Relaxed structures: Fe2Co5Ni3

The amount of Mn in Fe2Co5Ni3 was varied, by putting it in place of one Fe atom (next to 3 Co, 6 Fe and 3 Ni) in cells of 30 and 20 atoms. In each cell the atoms and the lattice relaxed.

Mn substituting for Fe (next to 3 Co, 6 Fe and 3 Ni) in Fe2Co5Ni3 (P3m1), 16.7% Mn, spin-polarized, relaxed in PBEsol (doubtful):
{"group": "P31m", "cell": {"a": 4.253, "c": 19.993}, "sites": [["Co", "1a", 0, 0, 0.2506], ["Co", "1a", 0, 0, 0.4495], ["Co", "2b", "1/3", "2/3", 0.2507], ["Co", "2b", "1/3", "2/3", 0.449], ["Co", "3c", 0, 0.3323, 0.752], ["Co", "3c", 0, 0.3332, 0.349], ["Co", "3c", 0, 0.3341, 0.5477], ["Fe", "1a", 0, 0, 0.6497], ["Fe", "2b", "1/3", "2/3", 0.6511], ["Fe", "2b", "1/3", "2/3", 0.8499], ["Mn", "1a", 0, 0, 0.8492], ["Ni", "1a", 0, 0, 0.0505], ["Ni", "2b", "1/3", "2/3", 0.0506], ["Ni", "3c", 0, 0.3333, 0.1514], ["Ni", "3c", 0, 0.3344, 0.9493]]}

Mn substituting for Fe (next to 3 Co, 6 Fe and 3 Ni) in Fe2Co5Ni3 (P3m1), 25% Mn, spin-polarized, relaxed in PBEsol:
20
Lattice="2.4496 0 0 -1.2248 2.1214 0 0 0 39.9432" pbc="T T T"
Ni 1.225 0.707 1.076
Mn 0 1.414 3.044
Co 1.225 0.707 4.937
Fe 0 1.414 6.938
Co 1.225 0.707 8.959
Co 0 1.414 10.937
Co 1.225 0.707 12.937
Co 0 1.414 14.907
Ni 1.225 0.707 16.893
Ni 0 1.414 18.917
Ni 1.225 0.707 20.941
Fe 0 1.414 22.948
Co 1.225 0.707 24.992
Fe 0 1.414 26.99
Co 1.225 0.707 29.043
Co 0 1.414 31.012
Co 1.225 0.707 33.016
Co 0 1.414 34.984
Ni 1.225 0.707 36.971
Ni 0 1.414 38.989
